Relaxed structures: TiNb3Co7Cu

One point defect at a time was put into TiNb3Co7Cu: Co vacancy (next to 6 Co); Nb vacancy (next to 9 Co, 3 Cu, 3 Nb and 1 Ti). The perfect cell has 36 atoms. Its lattice was held, and the atoms relaxed.

TiNb3Co7Cu (Cm), relaxed in r2SCAN:
{"group": "Cm", "cell": {"a": 8.202, "b": 4.736, "c": 8.144, "beta": 109.62}, "sites": [["Co", "2a", 0.0588, 0, 0.6863], ["Co", "2a", 0.0653, 0.5, 0.1881], ["Co", "2a", 0.3124, 0.5, 0.4381], ["Co", "4b", 0.3122, 0.2533, 0.1889], ["Co", "4b", 0.3137, 0.2549, 0.6865], ["Cu", "2a", 0.3122, 0, 0.9374], ["Nb", "2a", 0.0061, 0, 0.0185], ["Nb", "2a", 0.1184, 0.5, 0.8561], ["Nb", "2a", 0.1318, 0, 0.3953], ["Ti", "2a", 0.4932, 0, 0.4793]]}

TiNb3Co7Cu (Cm), relaxed in PBEsol:
{"group": "Cm", "cell": {"a": 8.168, "b": 4.716, "c": 8.093, "beta": 109.66}, "sites": [["Co", "2a", 0.0598, 0, 0.6853], ["Co", "2a", 0.0644, 0.5, 0.1898], ["Co", "2a", 0.3128, 0.5, 0.4388], ["Co", "4b", 0.3129, 0.253, 0.6854], ["Co", "4b", 0.3129, 0.2515, 0.1901], ["Cu", "2a", 0.3124, 0, 0.9376], ["Nb", "2a", 0.0031, 0, 0.0094], ["Nb", "2a", 0.1212, 0.5, 0.864], ["Nb", "2a", 0.1282, 0, 0.3849], ["Ti", "2a", 0.4965, 0, 0.4892]]}

TiNb3Co7Cu (Cm), relaxed in r2SCAN+rVV10:
{"group": "Cm", "cell": {"a": 8.181, "b": 4.723, "c": 8.121, "beta": 109.62}, "sites": [["Co", "2a", 0.059, 0, 0.686], ["Co", "2a", 0.0651, 0.5, 0.1882], ["Co", "2a", 0.3124, 0.5, 0.4383], ["Co", "4b", 0.3124, 0.2528, 0.1892], ["Co", "4b", 0.3136, 0.2545, 0.6864], ["Cu", "2a", 0.3121, 0, 0.9375], ["Nb", "2a", 0.0054, 0, 0.0165], ["Nb", "2a", 0.1189, 0.5, 0.8577], ["Nb", "2a", 0.131, 0, 0.3931], ["Ti", "2a", 0.4939, 0, 0.4815]]}

A neutral Co vacancy (next to 6 Co) in TiNb3Co7Cu (Cm), 36-atom cell, spin-polarized, relaxed in r2SCAN:
35
Lattice="0 -2.7341 7.6711 -7.1034 4.1012 0 0 -8.2023 0" pbc="T T T"
Nb 0 -8.209 0.036
Cu -2.325 -6.837 0.48
Cu -4.779 -2.736 0.48
Cu 0 -2.735 0.479
Nb 0 -5.467 0.913
Nb -4.733 -5.472 0.968
Nb -2.37 -1.371 0.968
Co -2.354 -5.467 2.428
Co -3.561 -3.423 2.422
Co -1.187 -3.407 2.428
Co -4.749 -1.366 2.428
Co -5.917 0.694 2.428
Co -3.542 0.678 2.422
Co -1.163 -7.527 2.547
Co -5.941 -3.426 2.547
Co 0 -1.348 2.551
Ti -4.696 -5.491 3.811
Ti 0 -5.412 3.785
Ti -2.408 -1.39 3.811
Co -2.375 -4.097 4.304
Co -4.729 0.005 4.304
Nb -2.376 -6.819 4.856
Nb 0 -2.758 4.866
Nb -4.728 -2.718 4.856
Co -1.165 -8.885 6.082
Co 0 -6.853 6.081
Co -5.938 -4.783 6.082
Co -4.744 -6.836 6.198
Co -3.558 -4.783 6.203
Co -1.181 -4.789 6.196
Co -2.359 -2.735 6.198
Co -5.922 -0.687 6.196
Co -3.545 -0.682 6.203
Nb -2.367 -6.837 7.652
Nb -4.736 -2.736 7.652

A neutral Co vacancy (next to 6 Co) in TiNb3Co7Cu (Cm), 36-atom cell, spin-polarized, relaxed in PBEsol:
35
Lattice="0 -2.7226 7.6216 -7.0736 4.0839 0 0 -8.1678 0" pbc="T T T"
Cu -2.263 -6.799 0.474
Cu -4.81 -2.715 0.474
Cu 0 -2.688 0.494
Nb -4.653 -5.468 1.04
Nb -2.42 -1.384 1.04
Nb 0 -5.363 1.158
Co -2.35 -5.424 2.397
Co -3.528 -3.421 2.36
Co -1.2 -3.399 2.418
Co -4.724 -1.341 2.397
Co -5.874 0.685 2.418
Co -3.546 0.663 2.36
Co -1.139 -7.509 2.471
Co -5.935 -3.425 2.471
Co 0 -1.316 2.456
Ti -4.888 -5.35 3.886
Ti -2.186 -1.266 3.886
Ti 0 -5.658 3.96
Co -2.393 -4.084 4.279
Co -4.68 0 4.279
Nb -2.536 -6.711 4.638
Nb -4.538 -2.627 4.638
Nb 0 -2.916 4.676
Co -1.133 -8.835 6.045
Co -5.941 -4.751 6.045
Co 0 -6.876 6.183
Co -4.755 -6.818 6.192
Co -1.199 -4.797 6.173
Co -3.55 -4.741 6.218
Co -2.319 -2.734 6.192
Co -5.874 -0.713 6.173
Co -3.523 -0.657 6.218
Nb -2.344 -6.802 7.492
Nb -4.729 -2.718 7.492
Nb 0 -2.726 7.537

A neutral Co vacancy (next to 6 Co) in TiNb3Co7Cu (Cm), 36-atom cell, spin-polarized, relaxed in r2SCAN+rVV10:
35
Lattice="0 -2.7269 7.6495 -7.0846 4.0903 0 0 -8.1806 0" pbc="T T T"
Nb 0 -8.187 0.033
Cu -2.317 -6.819 0.479
Cu -4.767 -2.729 0.479
Cu 0 -2.727 0.478
Nb 0 -5.451 0.914
Nb -4.721 -5.457 0.965
Nb -2.364 -1.367 0.965
Co -2.348 -5.453 2.421
Co -3.552 -3.415 2.414
Co -1.185 -3.398 2.42
Co -4.737 -1.363 2.421
Co -5.9 0.692 2.42
Co -3.532 0.675 2.414
Co -1.159 -7.508 2.54
Co -5.926 -3.417 2.54
Co 0 -1.344 2.543
Ti -4.683 -5.478 3.802
Ti 0 -5.399 3.778
Ti -2.402 -1.387 3.802
Co -2.368 -4.087 4.292
Co -4.716 0.004 4.292
Nb -2.366 -6.804 4.838
Nb -4.718 -2.714 4.838
Nb 0 -2.747 4.848
Co -1.162 -8.859 6.067
Co 0 -6.834 6.065
Co -5.923 -4.769 6.067
Co -4.732 -6.816 6.179
Co -3.549 -4.77 6.187
Co -1.178 -4.776 6.178
Co -2.353 -2.726 6.179
Co -5.907 -0.685 6.178
Co -3.535 -0.68 6.187
Nb -2.361 -6.818 7.63
Nb -4.724 -2.728 7.63

A neutral Nb vacancy (next to 9 Co, 3 Cu, 3 Nb and 1 Ti) in TiNb3Co7Cu (Cm), 36-atom cell, relaxed in r2SCAN:
35
Lattice="0 -2.7341 7.6711 -7.1034 4.1012 0 0 -8.2023 0" pbc="T T T"
Nb -2.368 -3.782 0.137
Nb -4.478 -0.187 0.132
Nb -0.257 -0.187 0.132
Cu -2.368 -6.804 0.493
Cu -4.827 -2.817 0.477
Cu -7.012 1.284 0.477
Nb -4.723 -5.496 0.85
Nb -0.013 -5.496 0.85
Co -2.368 -5.455 2.433
Co -3.595 -3.43 2.428
Co -1.14 -3.43 2.428
Co -4.786 -1.372 2.388
Co -7.053 2.729 2.388
Co -1.18 -7.455 2.455
Co -5.917 -3.402 2.49
Co -5.922 0.7 2.49
Co -3.555 0.747 2.455
Ti -2.368 -1.404 3.456
Ti -4.684 -5.444 3.812
Ti -0.052 -5.444 3.812
Co -0.01 -8.241 4.303
Co -2.368 -4.1 4.305
Co -4.726 -0.038 4.303
Nb -2.368 -6.966 4.883
Nb -4.758 -2.671 4.864
Nb -7.081 1.431 4.864
Co -4.76 -6.804 6.147
Co -7.079 -2.703 6.147
Co -2.368 -2.689 6.133
Co -1.204 -8.86 6.234
Co -5.923 -4.788 6.211
Co -3.555 -4.773 6.177
Co -1.181 -4.773 6.177
Co -5.916 -0.687 6.211
Co -3.532 -0.658 6.234

A neutral Nb vacancy (next to 9 Co, 3 Cu, 3 Nb and 1 Ti) in TiNb3Co7Cu (Cm), 36-atom cell, relaxed in PBEsol:
35
Lattice="0 -2.7226 7.6216 -7.0736 4.0839 0 0 -8.1678 0" pbc="T T T"
Nb -2.358 -3.787 0.122
Nb -4.476 -0.175 0.119
Nb -0.239 -0.175 0.119
Cu -2.358 -6.792 0.488
Cu -4.799 -2.802 0.477
Cu -6.99 1.282 0.477
Nb -4.702 -5.473 0.855
Nb -0.013 -5.473 0.855
Co -1.174 -7.427 2.441
Co -2.358 -5.428 2.405
Co -3.574 -3.413 2.416
Co -1.141 -3.413 2.416
Co -4.762 -1.36 2.373
Co -3.542 0.741 2.441
Co -7.028 2.724 2.373
Co -5.893 -3.383 2.475
Co -5.896 0.7 2.475
Ti -2.358 -1.39 3.45
Ti -4.673 -5.423 3.787
Ti -0.043 -5.423 3.787
Co -0.009 -8.207 4.279
Co -2.358 -4.095 4.274
Co -4.706 -0.04 4.279
Nb -2.358 -6.92 4.841
Nb -4.734 -2.667 4.825
Nb -7.055 1.417 4.825
Co -4.74 -6.779 6.111
Co -3.54 -4.753 6.142
Co -1.176 -4.753 6.142
Co -7.049 -2.695 6.111
Co -2.358 -2.681 6.085
Co -1.197 -8.82 6.194
Co -5.901 -4.768 6.175
Co -5.888 -0.684 6.175
Co -3.519 -0.653 6.194

A neutral Nb vacancy (next to 9 Co, 3 Cu, 3 Nb and 1 Ti) in TiNb3Co7Cu (Cm), 36-atom cell, relaxed in r2SCAN+rVV10:
35
Lattice="0 -2.7269 7.6495 -7.0846 4.0903 0 0 -8.1806 0" pbc="T T T"
Nb -2.362 -3.771 0.134
Nb -4.466 -0.184 0.13
Nb -0.257 -0.184 0.13
Cu -2.362 -6.784 0.49
Cu -4.814 -2.807 0.476
Cu -6.994 1.284 0.476
Nb -4.711 -5.479 0.852
Nb -0.012 -5.479 0.852
Co -1.178 -7.438 2.446
Co -2.362 -5.441 2.425
Co -3.585 -3.421 2.42
Co -1.138 -3.421 2.42
Co -4.771 -1.369 2.384
Co -3.545 0.743 2.446
Co -7.036 2.721 2.384
Co -5.902 -3.393 2.48
Co -5.905 0.697 2.48
Ti -2.362 -1.397 3.449
Ti -4.674 -5.431 3.802
Ti -0.049 -5.431 3.802
Co -0.009 -8.216 4.291
Co -2.362 -4.089 4.292
Co -4.714 -0.036 4.291
Nb -4.744 -2.666 4.848
Nb -7.063 1.425 4.848
Nb -2.362 -6.944 4.866
Co -4.748 -6.788 6.135
Co -7.06 -2.698 6.135
Co -2.362 -2.684 6.117
Co -1.201 -8.838 6.214
Co -5.908 -4.778 6.193
Co -3.546 -4.762 6.161
Co -1.177 -4.762 6.161
Co -5.9 -0.687 6.193
Co -3.522 -0.658 6.214
